Relaxed structures: TiMoSi4C6

In TiMoSi4C6, every Mo atom was replaced by Cr or Nb. Each began in the structure of TiMoSi4C6, and the atoms and the lattice relaxed within its symmetry.

TiMoSi4C6 (Pmm2), relaxed in LDA (VASP):
{"group": "Pmm2", "cell": {"a": 3.111, "b": 3.116, "c": 13.599}, "sites": [["C", "1a", 0, 0, 0.3371], ["C", "1a", 0, 0, 0.6753], ["C", "1a", 0, 0, 0.9907], ["C", "1d", 0.5, 0.5, 0.1481], ["C", "1d", 0.5, 0.5, 0.5176], ["C", "1d", 0.5, 0.5, 0.8331], ["Mo", "1b", 0, 0.5, 0.4223], ["Si", "1b", 0, 0.5, 0.0714], ["Si", "1b", 0, 0.5, 0.7548], ["Si", "1c", 0.5, 0, 0.5955], ["Si", "1c", 0.5, 0, 0.9125], ["Ti", "1c", 0.5, 0, 0.2417]]}

TiMoSi4C6 (Pmm2), relaxed in r2SCAN-L (VASP):
{"group": "Pmm2", "cell": {"a": 3.133, "b": 3.137, "c": 13.71}, "sites": [["C", "1a", 0, 0, 0.3367], ["C", "1a", 0, 0, 0.6763], ["C", "1a", 0, 0, 0.9899], ["C", "1d", 0.5, 0.5, 0.1463], ["C", "1d", 0.5, 0.5, 0.5199], ["C", "1d", 0.5, 0.5, 0.8331], ["Mo", "1b", 0, 0.5, 0.4227], ["Si", "1b", 0, 0.5, 0.0702], ["Si", "1b", 0, 0.5, 0.7552], ["Si", "1c", 0.5, 0, 0.597], ["Si", "1c", 0.5, 0, 0.9121], ["Ti", "1c", 0.5, 0, 0.2407]]}

TiMoSi4C6 (Pmm2), relaxed in HISS (our DFT code):
{"group": "Pmm2", "cell": {"a": 3.116, "b": 3.118, "c": 13.55}, "sites": [["C", "1a", 0, 0, 0.0096], ["C", "1a", 0, 0, 0.3248], ["C", "1a", 0, 0, 0.662], ["C", "1d", 0.5, 0.5, 0.1671], ["C", "1d", 0.5, 0.5, 0.4824], ["C", "1d", 0.5, 0.5, 0.8522], ["Mo", "1c", 0.5, 0, 0.5775], ["Si", "1b", 0, 0.5, 0.0877], ["Si", "1b", 0, 0.5, 0.4044], ["Si", "1c", 0.5, 0, 0.2452], ["Si", "1c", 0.5, 0, 0.9292], ["Ti", "1b", 0, 0.5, 0.758]]}

TiCrSi4C6 (Pmm2), spin-polarized, relaxed in PBEsol (our DFT code):
{"group": "Pmm2", "cell": {"a": 3.103, "b": 3.112, "c": 13.374}, "sites": [["C", "1a", 0, 0, 0.3473], ["C", "1a", 0, 0, 0.6694], ["C", "1a", 0, 0, 0.9928], ["C", "1d", 0.5, 0.5, 0.1545], ["C", "1d", 0.5, 0.5, 0.5075], ["C", "1d", 0.5, 0.5, 0.8312], ["Cr", "1b", 0, 0.5, 0.4223], ["Si", "1b", 0, 0.5, 0.0751], ["Si", "1b", 0, 0.5, 0.7505], ["Si", "1c", 0.5, 0, 0.5871], ["Si", "1c", 0.5, 0, 0.9122], ["Ti", "1c", 0.5, 0, 0.2502]]}

TiCrSi4C6 (Pmm2), spin-polarized, relaxed in LDA (VASP) (doubtful):
{"group": "Pmm2", "cell": {"a": 3.08, "b": 3.09, "c": 13.353}, "sites": [["C", "1a", 0, 0, 0.3477], ["C", "1a", 0, 0, 0.6692], ["C", "1a", 0, 0, 0.9928], ["C", "1d", 0.5, 0.5, 0.1541], ["C", "1d", 0.5, 0.5, 0.5073], ["C", "1d", 0.5, 0.5, 0.8311], ["Cr", "1b", 0, 0.5, 0.4227], ["Si", "1b", 0, 0.5, 0.0752], ["Si", "1b", 0, 0.5, 0.7507], ["Si", "1c", 0.5, 0, 0.587], ["Si", "1c", 0.5, 0, 0.9124], ["Ti", "1c", 0.5, 0, 0.2499]]}

TiCrSi4C6 (Pmm2), spin-polarized, relaxed in HSE06 (our DFT code):
{"group": "Pmm2", "cell": {"a": 3.121, "b": 3.122, "c": 13.426}, "sites": [["C", "1a", 0, 0, 0.008], ["C", "1a", 0, 0, 0.3282], ["C", "1a", 0, 0, 0.6595], ["C", "1d", 0.5, 0.5, 0.1681], ["C", "1d", 0.5, 0.5, 0.4881], ["C", "1d", 0.5, 0.5, 0.8478], ["Cr", "1c", 0.5, 0, 0.5757], ["Si", "1b", 0, 0.5, 0.0878], ["Si", "1b", 0, 0.5, 0.4094], ["Si", "1c", 0.5, 0, 0.248], ["Si", "1c", 0.5, 0, 0.9266], ["Ti", "1b", 0, 0.5, 0.7529]]}

TiNbSi4C6 (Pmm2), relaxed in PBEsol (our DFT code):
{"group": "Pmm2", "cell": {"a": 3.147, "b": 3.155, "c": 13.708}, "sites": [["C", "1a", 0, 0, 0.0101], ["C", "1a", 0, 0, 0.3223], ["C", "1a", 0, 0, 0.6688], ["C", "1d", 0.5, 0.5, 0.1661], ["C", "1d", 0.5, 0.5, 0.4783], ["C", "1d", 0.5, 0.5, 0.8542], ["Nb", "1c", 0.5, 0, 0.5771], ["Si", "1b", 0, 0.5, 0.0873], ["Si", "1b", 0, 0.5, 0.4012], ["Si", "1c", 0.5, 0, 0.2434], ["Si", "1c", 0.5, 0, 0.93], ["Ti", "1b", 0, 0.5, 0.7612]]}

TiNbSi4C6 (Pmm2), relaxed in LDA (VASP):
{"group": "Pmm2", "cell": {"a": 3.134, "b": 3.143, "c": 13.674}, "sites": [["C", "1a", 0, 0, 0.0101], ["C", "1a", 0, 0, 0.3218], ["C", "1a", 0, 0, 0.6701], ["C", "1d", 0.5, 0.5, 0.1659], ["C", "1d", 0.5, 0.5, 0.4775], ["C", "1d", 0.5, 0.5, 0.8545], ["Nb", "1c", 0.5, 0, 0.5772], ["Si", "1b", 0, 0.5, 0.0872], ["Si", "1b", 0, 0.5, 0.4006], ["Si", "1c", 0.5, 0, 0.2431], ["Si", "1c", 0.5, 0, 0.9301], ["Ti", "1b", 0, 0.5, 0.7618]]}

TiNbSi4C6 (Pmm2), relaxed in r2SCAN-L (VASP):
{"group": "Pmm2", "cell": {"a": 3.154, "b": 3.163, "c": 13.751}, "sites": [["C", "1a", 0, 0, 0.0107], ["C", "1a", 0, 0, 0.3216], ["C", "1a", 0, 0, 0.6688], ["C", "1d", 0.5, 0.5, 0.1661], ["C", "1d", 0.5, 0.5, 0.4768], ["C", "1d", 0.5, 0.5, 0.8556], ["Nb", "1c", 0.5, 0, 0.5768], ["Si", "1b", 0, 0.5, 0.0876], ["Si", "1b", 0, 0.5, 0.4003], ["Si", "1c", 0.5, 0, 0.2431], ["Si", "1c", 0.5, 0, 0.9308], ["Ti", "1b", 0, 0.5, 0.7618]]}

TiNbSi4C6 (Pmm2), relaxed in HSE06 (our DFT code):
{"group": "Pmm2", "cell": {"a": 3.148, "b": 3.157, "c": 13.683}, "sites": [["C", "1a", 0, 0, 0.0103], ["C", "1a", 0, 0, 0.3222], ["C", "1a", 0, 0, 0.6683], ["C", "1d", 0.5, 0.5, 0.1662], ["C", "1d", 0.5, 0.5, 0.4782], ["C", "1d", 0.5, 0.5, 0.8544], ["Nb", "1c", 0.5, 0, 0.5773], ["Si", "1b", 0, 0.5, 0.0874], ["Si", "1b", 0, 0.5, 0.4008], ["Si", "1c", 0.5, 0, 0.2433], ["Si", "1c", 0.5, 0, 0.9304], ["Ti", "1b", 0, 0.5, 0.7613]]}

TiNbSi4C6 (Pmm2), relaxed in HISS (our DFT code):
{"group": "Pmm2", "cell": {"a": 3.137, "b": 3.146, "c": 13.62}, "sites": [["C", "1a", 0, 0, 0.0103], ["C", "1a", 0, 0, 0.322], ["C", "1a", 0, 0, 0.6682], ["C", "1d", 0.5, 0.5, 0.1662], ["C", "1d", 0.5, 0.5, 0.4777], ["C", "1d", 0.5, 0.5, 0.8546], ["Nb", "1c", 0.5, 0, 0.5779], ["Si", "1b", 0, 0.5, 0.0874], ["Si", "1b", 0, 0.5, 0.4003], ["Si", "1c", 0.5, 0, 0.2433], ["Si", "1c", 0.5, 0, 0.9306], ["Ti", "1b", 0, 0.5, 0.7614]]}
